Relaxed structures: Pb2LaTaO6

In Pb2LaTaO6, every Pb atom was replaced by Ca, Sr, Sn or Ba. Each began in the structure of Pb2LaTaO6, and the atoms and the lattice relaxed within its symmetry.

Pb2LaTaO6 (Pmm2), unstable to distortion according to a learned potential, relaxed in PBEsol:
{"group": "Pmm2", "cell": {"a": 3.951, "b": 7.963, "c": 5.45}, "sites": [["La", "1d", 0.5, 0.5, 0.3597], ["O", "1a", 0, 0, 0.4956], ["O", "1b", 0, 0.5, 0.559], ["O", "1c", 0.5, 0, 0.09], ["O", "1d", 0.5, 0.5, 0.951], ["O", "2h", 0.5, 0.2272, 0.551], ["Pb", "2g", 0, 0.2744, 0.8215], ["Ta", "1c", 0.5, 0, 0.4192]]}

Sr2LaTaO6 (Pmm2), unstable to distortion according to a learned potential, relaxed in PBEsol:
{"group": "Pmm2", "cell": {"a": 3.982, "b": 7.822, "c": 5.48}, "sites": [["La", "1d", 0.5, 0.5, 0.3781], ["O", "1a", 0, 0, 0.4658], ["O", "1b", 0, 0.5, 0.5567], ["O", "1c", 0.5, 0, 0.0692], ["O", "1d", 0.5, 0.5, 0.9704], ["O", "2h", 0.5, 0.2178, 0.5609], ["Sr", "2g", 0, 0.2645, 0.8254], ["Ta", "1c", 0.5, 0, 0.4067]]}

Ba2LaTaO6 (Pmm2), relaxed in PBEsol:
{"group": "Pmm2", "cell": {"a": 4.047, "b": 7.936, "c": 5.517}, "sites": [["Ba", "2g", 0, 0.2541, 0.8579], ["La", "1d", 0.5, 0.5, 0.3973], ["O", "1a", 0, 0, 0.4178], ["O", "1b", 0, 0.5, 0.5676], ["O", "1c", 0.5, 0, 0.05], ["O", "1d", 0.5, 0.5, 0.9899], ["O", "2h", 0.5, 0.2117, 0.5469], ["Ta", "1c", 0.5, 0, 0.3874]]}

Ca2LaTaO6 (Pmm2), held on the lattice of Pb2LaTaO6, relaxed in PBEsol:
{"group": "Pmm2", "cell": {"a": 3.951, "b": 7.963, "c": 5.452}, "sites": [["Ca", "2g", 0, 0.2805, 0.7797], ["La", "1d", 0.5, 0.5, 0.3514], ["O", "1a", 0, 0, 0.5369], ["O", "1b", 0, 0.5, 0.5374], ["O", "1c", 0.5, 0, 0.1116], ["O", "1d", 0.5, 0.5, 0.9474], ["O", "2h", 0.5, 0.227, 0.5663], ["Ta", "1c", 0.5, 0, 0.4429]]}
